Relaxed structures: InTe

In InTe, every Te atom was replaced by P, S or Se. Each began in the structure of InTe, and the atoms and the lattice relaxed within its symmetry.

InTe (I4/mcm), relaxed in WC (SIESTA):
{"group": "I4/mcm", "cell": {"a": 8.286, "c": 7.137}, "sites": [["In", "4a", 0, 0, 0.25], ["In", "4b", 0, 0.5, 0.25], ["Te", "8h", 0.1905, 0.3095, 0.5]]}

InP (I4/mcm), unstable to distortion according to a learned potential, relaxed in r2SCAN (VASP):
{"group": "I4/mcm", "cell": {"a": 7.012, "c": 6.829}, "sites": [["In", "4a", 0, 0, 0.25], ["In", "4b", 0, 0.5, 0.25], ["P", "8h", 0.1995, 0.3005, 0.5]]}

InP (I4/mcm), unstable to distortion according to a learned potential, relaxed in WC (SIESTA):
{"group": "I4/mcm", "cell": {"a": 6.939, "c": 6.87}, "sites": [["In", "4a", 0, 0, 0.25], ["In", "4b", 0, 0.5, 0.25], ["P", "8h", 0.2054, 0.2946, 0.5]]}

InS (I4/mcm), unstable to distortion according to a learned potential, relaxed in r2SCAN (VASP):
{"group": "I4/mcm", "cell": {"a": 7.877, "c": 6.609}, "sites": [["In", "4a", 0, 0, 0.25], ["In", "4b", 0, 0.5, 0.25], ["S", "8h", 0.1678, 0.3322, 0.5]]}

InS (I4/mcm), unstable to distortion according to a learned potential, relaxed in WC (SIESTA):
{"group": "I4/mcm", "cell": {"a": 7.653, "c": 6.598}, "sites": [["In", "4a", 0, 0, 0.25], ["In", "4b", 0, 0.5, 0.25], ["S", "8h", 0.1758, 0.3242, 0.5]]}

InSe (I4/mcm), unstable to distortion according to a learned potential, relaxed in LAK (VASP):
{"group": "I4/mcm", "cell": {"a": 8.432, "c": 6.998}, "sites": [["In", "4a", 0, 0, 0.25], ["In", "4b", 0, 0.5, 0.25], ["Se", "8h", 0.1667, 0.3333, 0.5]]}

InSe (I4/mcm), unstable to distortion according to a learned potential, relaxed in WC (SIESTA):
{"group": "I4/mcm", "cell": {"a": 7.941, "c": 6.783}, "sites": [["In", "4a", 0, 0, 0.25], ["In", "4b", 0, 0.5, 0.25], ["Se", "8h", 0.1808, 0.3192, 0.5]]}

InSe (I4/mcm), held on the lattice of InTe, relaxed in r2SCAN (VASP):
{"group": "I4/mcm", "cell": {"a": 8.601, "c": 7.212}, "sites": [["In", "4a", 0, 0, 0.25], ["In", "4b", 0, 0.5, 0.25], ["Se", "8h", 0.1605, 0.3395, 0.5]]}

InSe (I4/mcm), held on the lattice of InTe, relaxed in WC (SIESTA):
{"group": "I4/mcm", "cell": {"a": 8.288, "c": 7.136}, "sites": [["In", "4a", 0, 0, 0.25], ["In", "4b", 0, 0.5, 0.25], ["Se", "8h", 0.17, 0.33, 0.5]]}
